Relaxed structures: HfZr2N

One point defect at a time was put into HfZr2N: N vacancy; Hf vacancy; O interstitial. The perfect cell has 36 atoms. Its lattice was held, and the atoms relaxed.

A neutral N vacancy in HfZr2N (Immm), 36-atom cell, relaxed in r2SCAN:
{"group": "Immm", "cell": {"a": 9.869, "b": 10.053, "c": 13.152}, "sites": [["Hf", "2c", 0, 0, 0.5], ["Hf", "4h", 0, 0.3338, 0.5], ["Hf", "4i", 0, 0, 0.1655], ["Hf", "8l", 0, 0.3314, 0.1659], ["N", "4g", 0, 0.3347, 0], ["N", "4i", 0, 0, 0.3329], ["N", "8l", 0, 0.3343, 0.3328], ["Zr", "4f", 0.1545, 0.5, 0], ["Zr", "8m", 0.1571, 0.5, 0.3364], ["Zr", "8n", 0.1572, 0.1669, 0], ["Zr", "16o", 0.1552, 0.1674, 0.3343]]}

A neutral N vacancy in HfZr2N (Immm), 36-atom cell, relaxed in PBEsol:
{"group": "Immm", "cell": {"a": 9.741, "b": 9.912, "c": 13.133}, "sites": [["Hf", "2c", 0, 0, 0.5], ["Hf", "4h", 0, 0.334, 0.5], ["Hf", "4i", 0, 0, 0.1651], ["Hf", "8l", 0, 0.3312, 0.1657], ["N", "4g", 0, 0.3339, 0], ["N", "4i", 0, 0, 0.3328], ["N", "8l", 0, 0.334, 0.3328], ["Zr", "4f", 0.1548, 0.5, 0], ["Zr", "8m", 0.157, 0.5, 0.3354], ["Zr", "8n", 0.1576, 0.1664, 0], ["Zr", "16o", 0.1557, 0.1672, 0.3343]]}

A neutral Hf vacancy in HfZr2N (Immm), 36-atom cell, relaxed in r2SCAN:
{"group": "Immm", "cell": {"a": 9.869, "b": 10.053, "c": 13.152}, "sites": [["Hf", "4g", 0, 0.3384, 0], ["Hf", "4i", 0, 0, 0.3357], ["Hf", "8l", 0, 0.3321, 0.3325], ["N", "2c", 0, 0, 0.5], ["N", "4h", 0, 0.3323, 0.5], ["N", "4i", 0, 0, 0.1667], ["N", "8l", 0, 0.3311, 0.1657], ["Zr", "4e", 0.1519, 0.5, 0.5], ["Zr", "8m", 0.155, 0.5, 0.1689], ["Zr", "8n", 0.1561, 0.1688, 0.5], ["Zr", "16o", 0.1523, 0.1621, 0.1649]]}

A neutral Hf vacancy in HfZr2N (Immm), 36-atom cell, relaxed in PBEsol:
{"group": "Immm", "cell": {"a": 9.741, "b": 9.912, "c": 13.133}, "sites": [["Hf", "4g", 0, 0.337, 0], ["Hf", "4i", 0, 0, 0.3353], ["Hf", "8l", 0, 0.332, 0.3326], ["N", "2c", 0, 0, 0.5], ["N", "4h", 0, 0.3325, 0.5], ["N", "4i", 0, 0, 0.1657], ["N", "8l", 0, 0.3313, 0.1659], ["Zr", "4e", 0.1528, 0.5, 0.5], ["Zr", "8m", 0.1554, 0.5, 0.1684], ["Zr", "8n", 0.1564, 0.1684, 0.5], ["Zr", "16o", 0.153, 0.1626, 0.1649]]}

A neutral O interstitial in HfZr2N (Immm), 36-atom cell, relaxed in r2SCAN:
{"group": "Imm2", "cell": {"a": 10.053, "b": 13.152, "c": 9.869}, "sites": [["Hf", "2a", 0, 0, 0.6664], ["Hf", "4c", 0.1624, 0.5, 0.1755], ["Hf", "4d", 0, 0.3324, 0.6692], ["Hf", "8e", 0.1675, 0.1662, 0.165], ["N", "2b", 0, 0.5, 0.6667], ["N", "4c", 0.1677, 0, 0.1643], ["N", "4d", 0, 0.1663, 0.6644], ["N", "8e", 0.166, 0.3334, 0.1683], ["O", "2b", 0, 0.5, 0.3358], ["Zr", "2a", 0, 0, 0.0103], ["Zr", "2a", 0, 0, 0.3206], ["Zr", "4c", 0.1633, 0.5, 0.5104], ["Zr", "4c", 0.1667, 0.5, 0.8207], ["Zr", "4d", 0, 0.3293, 0.322], ["Zr", "4d", 0, 0.3341, 0.0106], ["Zr", "8e", 0.1647, 0.1681, 0.8225], ["Zr", "8e", 0.1683, 0.1648, 0.5121]]}

A neutral O interstitial in HfZr2N (Immm), 36-atom cell, relaxed in PBEsol:
{"group": "Imm2", "cell": {"a": 9.912, "b": 13.133, "c": 9.741}, "sites": [["Hf", "2a", 0, 0, 0.6662], ["Hf", "4c", 0.1632, 0.5, 0.1747], ["Hf", "4d", 0, 0.3324, 0.6691], ["Hf", "8e", 0.1674, 0.1662, 0.165], ["N", "2b", 0, 0.5, 0.6682], ["N", "4c", 0.1675, 0, 0.1646], ["N", "4d", 0, 0.1663, 0.6648], ["N", "8e", 0.1662, 0.3333, 0.1679], ["O", "2b", 0, 0.5, 0.336], ["Zr", "2a", 0, 0, 0.0097], ["Zr", "2a", 0, 0, 0.3212], ["Zr", "4c", 0.163, 0.5, 0.5103], ["Zr", "4c", 0.1672, 0.5, 0.8215], ["Zr", "4d", 0, 0.3299, 0.3223], ["Zr", "4d", 0, 0.3337, 0.0102], ["Zr", "8e", 0.1648, 0.168, 0.8229], ["Zr", "8e", 0.168, 0.1649, 0.5116]]}
